Relaxed structures: RuCo3Si8

Hydrostatic pressure was applied to RuCo3Si8. The atoms and the lattice relaxed at each pressure.

RuCo3Si8 (C2/m), at 5 GPa, relaxed in PBE (GPAW):
{"group": "C2/m", "cell": {"a": 12.674, "b": 3.776, "c": 6.655, "beta": 98.28}, "sites": [["Co", "2b", 0, 0.5, 0], ["Co", "4i", 0.245, 0, 0.2456], ["Ru", "2c", 0, 0, 0.5], ["Si", "4i", 0.0628, 0, 0.1737], ["Si", "4i", 0.072, 0.5, 0.7038], ["Si", "4i", 0.1865, 0.5, 0.0615], ["Si", "4i", 0.1948, 0, 0.5689]]}

RuCo3Si8 (C2/m), at 10 GPa, relaxed in PBE (GPAW):
{"group": "C2/m", "cell": {"a": 12.571, "b": 3.744, "c": 6.606, "beta": 98.17}, "sites": [["Co", "2b", 0, 0.5, 0], ["Co", "4i", 0.2448, 0, 0.2457], ["Ru", "2c", 0, 0, 0.5], ["Si", "4i", 0.0629, 0, 0.1735], ["Si", "4i", 0.0722, 0.5, 0.7041], ["Si", "4i", 0.1865, 0.5, 0.0614], ["Si", "4i", 0.195, 0, 0.5691]]}

RuCo3Si8 (C2/m), at 20 GPa, relaxed in PBE (GPAW):
{"group": "C2/m", "cell": {"a": 12.39, "b": 3.691, "c": 6.518, "beta": 97.89}, "sites": [["Co", "2b", 0, 0.5, 0], ["Co", "4i", 0.2444, 0, 0.246], ["Ru", "2c", 0, 0, 0.5], ["Si", "4i", 0.0627, 0, 0.1729], ["Si", "4i", 0.0726, 0.5, 0.7041], ["Si", "4i", 0.1866, 0.5, 0.0614], ["Si", "4i", 0.1952, 0, 0.57]]}
